Computed properties of H2InI5 (P1)

This crystal was built from H2GaCl5 (P1) by replacing Ga by In, then replacing Cl by I.

Method
The geometry is from r2SCAN+D3(BJ) (our DFT code, 500 eV cutoff). Single-point runs followed with the hybrid HSE06+D3(BJ) (VASP). Values from rVV10 (our DFT code) follow a separate relaxation.

Computing times, on virtual CPUs of a shared Intel Xeon server
Method | k-points | One run
r2SCAN+D3(BJ) (our DFT code) | 5×4×4 | 4.4 min on 2 CPUs
r2SCAN+D3(BJ) (GPAW) | 5×4×4 | not given
rVV10 (our DFT code) | 5×4×4 | 2.4 min on 2 CPUs
r2SCAN+D3(BJ)+SOC (our DFT code) | 5×4×4 | 3.3 min on 8 CPUs
M11 (VASP) | 3×2×2 | not given
HSE06+D3(BJ) (VASP) | 3×2×2 | not given
HSE06+BSE (VASP) | 5×3×4 | not given
One run is the wall time to compute the 8-atom cell from scratch, at fixed geometry with those k-points, plus any analysis of its bands, orbitals and charges, which differs between methods. The time of a method with +BSE in its name includes its semilocal bands and screening, but not the run whose gap it borrows.

Spin-orbit coupling is left out of the properties listed below, though the crystal holds I. The formation energy's elemental references include the I2 molecule.

Structure
data_H2InI5
_symmetry_space_group_name_H-M 'P1'
_symmetry_Int_Tables_number 1
_cell_length_a 5.922
_cell_length_b 7.495
_cell_length_c 7.613
_cell_angle_alpha 83.73
_cell_angle_beta 67.78
_cell_angle_gamma 68.26
loop_
_atom_site_label
_atom_site_fract_x
_atom_site_fract_y
_atom_site_fract_z
H1 0.5301 0.0829 0.7883
H2 0.5397 0.3726 0.4169
I1 0.0252 0.1234 0.3063
I2 0.449 0.9091 0.6971
I3 0.8312 0.6773 0.0964
I4 0.2335 0.5125 0.514
I5 0.6274 0.2785 0.8835
In1 0.9696 0.9865 0.0181

Properties
Band gap (eV): r2SCAN+D3(BJ) gives 2.66, HSE06+D3(BJ) gives 3.29, rVV10 gives 1.78
Formation energy (eV/atom): r2SCAN+D3(BJ) gives −0.516, rVV10 gives −0.505
Volume per atom (Å³): r2SCAN+D3(BJ) gives 36.30, rVV10 gives 34.78
Bulk modulus (GPa): rVV10 gives 10

In r2SCAN+D3(BJ) the gap is nearly direct; the valence edge is mainly I p; the conduction edge is mainly I p and In s. M11 typically makes a semiconductor's gap 4.2 eV too wide. The hybrid M11 in the program VASP disagrees on the band gap, giving 7.86 eV. Excitons were added by the Bethe-Salpeter equation (HSE06+BSE, in VASP), on r2SCAN bands moved rigidly to the gap of HSE06+D3(BJ). In tests, such excitons' binding energies lay 10 to 90% above those of published calculations. The ions are held still. In a polar crystal their screening weakens the real binding, at times severalfold if it is well under 1 eV. HSE06's gap is often 1 to 3 eV too narrow in a wide-gap crystal, and about 1 eV in a thin film, which puts the excitons too low by as much, and an index up to 15% too high. In HSE06+BSE, the lowest direct exciton's binding energy is 0.99 eV and the lowest bright exciton's energy is 2.53 eV. The binding energy counts from the smallest direct gap, and that exciton is dark or weak.

Stability
At 0 K, r2SCAN+D3(BJ) finds no imaginary vibration at the zone centre.